Relaxed structures: Fe2Pd3Ni3

One point defect at a time was put into Fe2Pd3Ni3: Pd-on-Fe antisite; Ni-on-Pd antisite (next to 4 Fe, 6 Ni and 2 Pd); O interstitial. The perfect cell has 32 atoms. Its lattice was held, and the atoms relaxed.

A neutral Pd-on-Fe antisite in Fe2Pd3Ni3 (Pmmm), 32-atom cell, spin-polarized, relaxed in PBEsol:
{"group": "Fmm2", "cell": {"a": 7.414, "b": 14.541, "c": 14.693}, "sites": [["Fe", "4a", 0, 0, 0.1187], ["Fe", "4a", 0, 0, 0.3794], ["Fe", "4a", 0, 0, 0.6194], ["Fe", "8c", 0, 0.2496, 0.62], ["Fe", "8c", 0, 0.2499, 0.3801], ["Ni", "8b", 0.25, 0.25, 0.0013], ["Ni", "8b", 0.25, 0.25, 0.2487], ["Ni", "8c", 0, 0.1257, 0.5008], ["Ni", "8c", 0, 0.13, 0.0016], ["Ni", "8d", 0.2398, 0, 0.5006], ["Ni", "8d", 0.248, 0, 0.2489], ["Pd", "4a", 0, 0, 0.8826], ["Pd", "8c", 0, 0.125, 0.2491], ["Pd", "8c", 0, 0.127, 0.749], ["Pd", "16e", 0.2456, 0.1278, 0.3795], ["Pd", "16e", 0.2496, 0.1247, 0.1205]]}

A neutral Pd-on-Fe antisite in Fe2Pd3Ni3 (Pmmm), 32-atom cell, spin-polarized, relaxed in r2SCAN:
{"group": "Fmm2", "cell": {"a": 7.477, "b": 14.651, "c": 14.831}, "sites": [["Fe", "4a", 0, 0, 0.1185], ["Fe", "4a", 0, 0, 0.3792], ["Fe", "4a", 0, 0, 0.6193], ["Fe", "8c", 0, 0.2496, 0.6202], ["Fe", "8c", 0, 0.2498, 0.3799], ["Ni", "8b", 0.25, 0.25, 0.0014], ["Ni", "8b", 0.25, 0.25, 0.2487], ["Ni", "8c", 0, 0.1257, 0.5007], ["Ni", "8c", 0, 0.1304, 0.0014], ["Ni", "8d", 0.2394, 0, 0.5005], ["Ni", "8d", 0.2484, 0, 0.2488], ["Pd", "4a", 0, 0, 0.8831], ["Pd", "8c", 0, 0.125, 0.249], ["Pd", "8c", 0, 0.127, 0.749], ["Pd", "16e", 0.2458, 0.1279, 0.3797], ["Pd", "16e", 0.2495, 0.1247, 0.1203]]}

A neutral Ni-on-Pd antisite (next to 4 Fe, 6 Ni and 2 Pd) in Fe2Pd3Ni3 (Pmmm), 32-atom cell, spin-polarized, relaxed in PBEsol:
{"group": "Fmm2", "cell": {"a": 7.414, "b": 14.541, "c": 14.693}, "sites": [["Fe", "16e", 0.2427, 0.1229, 0.2555], ["Fe", "16e", 0.2498, 0.1249, 0.9944], ["Ni", "4a", 0, 0, 0.254], ["Ni", "8b", 0.25, 0.25, 0.3748], ["Ni", "8c", 0, 0.1227, 0.3725], ["Ni", "8c", 0, 0.1244, 0.6249], ["Ni", "8c", 0, 0.1245, 0.1278], ["Ni", "8c", 0, 0.1245, 0.8751], ["Ni", "8d", 0.245, 0, 0.3729], ["Pd", "4a", 0, 0, 0.4968], ["Pd", "4a", 0, 0, 0.7544], ["Pd", "4a", 0, 0, 0.9952], ["Pd", "8b", 0.25, 0.25, 0.1251], ["Pd", "8c", 0, 0.248, 0.7546], ["Pd", "8c", 0, 0.2495, 0.4952], ["Pd", "8d", 0.2452, 0, 0.1273]]}

A neutral Ni-on-Pd antisite (next to 4 Fe, 6 Ni and 2 Pd) in Fe2Pd3Ni3 (Pmmm), 32-atom cell, spin-polarized, relaxed in r2SCAN:
{"group": "Fmm2", "cell": {"a": 7.477, "b": 14.651, "c": 14.831}, "sites": [["Fe", "16e", 0.2425, 0.1229, 0.2554], ["Fe", "16e", 0.2498, 0.1249, 0.9945], ["Ni", "4a", 0, 0, 0.254], ["Ni", "8b", 0.25, 0.25, 0.3747], ["Ni", "8c", 0, 0.1228, 0.3724], ["Ni", "8c", 0, 0.1244, 0.6249], ["Ni", "8c", 0, 0.1245, 0.8751], ["Ni", "8c", 0, 0.1245, 0.128], ["Ni", "8d", 0.2451, 0, 0.3727], ["Pd", "4a", 0, 0, 0.4965], ["Pd", "4a", 0, 0, 0.7546], ["Pd", "4a", 0, 0, 0.9952], ["Pd", "8b", 0.25, 0.25, 0.1251], ["Pd", "8c", 0, 0.2476, 0.7547], ["Pd", "8c", 0, 0.2495, 0.495], ["Pd", "8d", 0.2453, 0, 0.1275]]}

A neutral O interstitial in Fe2Pd3Ni3 (Pmmm), 32-atom cell, spin-polarized, relaxed in PBEsol:
{"group": "Fmmm", "cell": {"a": 7.414, "b": 14.541, "c": 14.693}, "sites": [["Fe", "8i", 0, 0, 0.1362], ["Fe", "8i", 0, 0, 0.3702], ["Fe", "16m", 0, 0.2486, 0.366], ["Ni", "8d", 0.25, 0, 0.25], ["Ni", "8e", 0.25, 0.25, 0], ["Ni", "8f", 0.25, 0.25, 0.25], ["Ni", "8g", 0.2366, 0, 0.5], ["Ni", "16m", 0, 0.1238, 0.2497], ["O", "4a", 0, 0, 0], ["Pd", "8h", 0, 0.1274, 0.5], ["Pd", "8h", 0, 0.1426, 0], ["Pd", "32p", 0.2495, 0.1255, 0.3698]]}

A neutral O interstitial in Fe2Pd3Ni3 (Pmmm), 32-atom cell, spin-polarized, relaxed in r2SCAN:
{"group": "Fmmm", "cell": {"a": 7.477, "b": 14.651, "c": 14.831}, "sites": [["Fe", "8i", 0, 0, 0.1371], ["Fe", "8i", 0, 0, 0.3695], ["Fe", "16m", 0, 0.2482, 0.3661], ["Ni", "8d", 0.25, 0, 0.25], ["Ni", "8e", 0.25, 0.25, 0], ["Ni", "8f", 0.25, 0.25, 0.25], ["Ni", "8g", 0.2377, 0, 0.5], ["Ni", "16m", 0, 0.1245, 0.25], ["O", "4a", 0, 0, 0], ["Pd", "8h", 0, 0.1267, 0.5], ["Pd", "8h", 0, 0.1439, 0], ["Pd", "32p", 0.25, 0.1253, 0.1303]]}
